Relaxed structures: K2SiF6

In K2SiF6, every K atom was replaced by Rb or Tl. Each began in the structure of K2SiF6, and the atoms and the lattice relaxed within its symmetry.

K2SiF6 (Fm-3m), relaxed in r2SCAN (VASP):
{"group": "Fm-3m", "cell": {"a": 8.017}, "sites": [["F", "24e", 0, 0, 0.212], ["K", "8c", 0.25, 0.25, 0.25], ["Si", "4a", 0, 0, 0]]}

Rb2SiF6 (Fm-3m), relaxed in PBE (GPAW):
{"group": "Fm-3m", "cell": {"a": 8.622}, "sites": [["F", "24e", 0, 0, 0.2006], ["Rb", "8c", 0.25, 0.25, 0.25], ["Si", "4a", 0, 0, 0]]}

Tl2SiF6 (Fm-3m), relaxed in r2SCAN (VASP):
{"group": "Fm-3m", "cell": {"a": 8.418}, "sites": [["F", "24e", 0, 0, 0.2024], ["Si", "4a", 0, 0, 0], ["Tl", "8c", 0.25, 0.25, 0.25]]}

Tl2SiF6 (Fm-3m), relaxed in PBE (GPAW):
{"group": "Fm-3m", "cell": {"a": 8.669}, "sites": [["F", "24e", 0, 0, 0.1996], ["Si", "4a", 0, 0, 0], ["Tl", "8c", 0.25, 0.25, 0.25]]}

Rb2SiF6 (Fm-3m), held on the lattice of K2SiF6, relaxed in r2SCAN (VASP):
{"group": "Fm-3m", "cell": {"a": 8.016}, "sites": [["F", "24e", 0, 0, 0.2116], ["Rb", "8c", 0.25, 0.25, 0.25], ["Si", "4a", 0, 0, 0]]}

Rb2SiF6 (Fm-3m), held on the lattice of K2SiF6, relaxed in PBE (GPAW):
{"group": "Fm-3m", "cell": {"a": 8.261}, "sites": [["F", "24e", 0, 0, 0.2087], ["Rb", "8c", 0.25, 0.25, 0.25], ["Si", "4a", 0, 0, 0]]}
